Relaxed structures: HfSiC2

In HfSiC2, one Si atom in 9 (site 3 of 3) was replaced by Al, Ga or In. All runs used one cell of 36 atoms, in which the atoms and the lattice relaxed.

Al substituting for Si (site 3 of 3) in HfSiC2 (P3m1), 1 in 9, spin-polarized, relaxed in PBEsol (VASP):
{"group": "P31m", "cell": {"a": 5.71, "c": 16.64}, "sites": [["Al", "1a", 0, 0, 0.3282], ["C", "1a", 0, 0, 0.4487], ["C", "1a", 0, 0, 0.776], ["C", "2b", "1/3", "2/3", 0.4416], ["C", "2b", "1/3", "2/3", 0.7765], ["C", "3c", 0, 0.3332, 0.9607], ["C", "3c", 0, 0.3528, 0.2917], ["C", "3c", 0, 0.6656, 0.6289], ["C", "3c", 0, 0.6699, 0.1444], ["Hf", "3c", 0, 0.333, 0.8306], ["Hf", "3c", 0, 0.6646, 0.4958], ["Hf", "3c", 0, 0.6669, 0.0122], ["Si", "1a", 0, 0, 0.6619], ["Si", "2b", "1/3", "2/3", 0.3279], ["Si", "2b", "1/3", "2/3", 0.6627], ["Si", "3c", 0, 0.3342, 0.1788]]}

Ga substituting for Si (site 3 of 3) in HfSiC2 (P3m1), 1 in 9, spin-polarized, relaxed in PBEsol (VASP):
{"group": "P31m", "cell": {"a": 5.712, "c": 16.645}, "sites": [["C", "1a", 0, 0, 0.4497], ["C", "1a", 0, 0, 0.776], ["C", "2b", "1/3", "2/3", 0.4415], ["C", "2b", "1/3", "2/3", 0.7767], ["C", "3c", 0, 0.3332, 0.9607], ["C", "3c", 0, 0.3549, 0.2913], ["C", "3c", 0, 0.6653, 0.629], ["C", "3c", 0, 0.6699, 0.1443], ["Ga", "1a", 0, 0, 0.3278], ["Hf", "3c", 0, 0.3329, 0.8307], ["Hf", "3c", 0, 0.6639, 0.4961], ["Hf", "3c", 0, 0.6669, 0.0121], ["Si", "1a", 0, 0, 0.662], ["Si", "2b", "1/3", "2/3", 0.328], ["Si", "2b", "1/3", "2/3", 0.6629], ["Si", "3c", 0, 0.3342, 0.1784]]}

In substituting for Si (site 3 of 3) in HfSiC2 (P3m1), 1 in 9, spin-polarized, relaxed in PBEsol (VASP):
{"group": "P31m", "cell": {"a": 5.744, "c": 16.681}, "sites": [["C", "1a", 0, 0, 0.2237], ["C", "1a", 0, 0, 0.5405], ["C", "2b", "1/3", "2/3", 0.2222], ["C", "2b", "1/3", "2/3", 0.5589], ["C", "3c", 0, 0.3276, 0.8571], ["C", "3c", 0, 0.3363, 0.3698], ["C", "3c", 0, 0.625, 0.7114], ["C", "3c", 0, 0.6668, 0.0395], ["Hf", "3c", 0, 0.3326, 0.9892], ["Hf", "3c", 0, 0.3409, 0.5024], ["Hf", "3c", 0, 0.6676, 0.1693], ["In", "1a", 0, 0, 0.6719], ["Si", "1a", 0, 0, 0.3377], ["Si", "2b", "1/3", "2/3", 0.3358], ["Si", "2b", "1/3", "2/3", 0.6723], ["Si", "3c", 0, 0.6634, 0.8234]]}
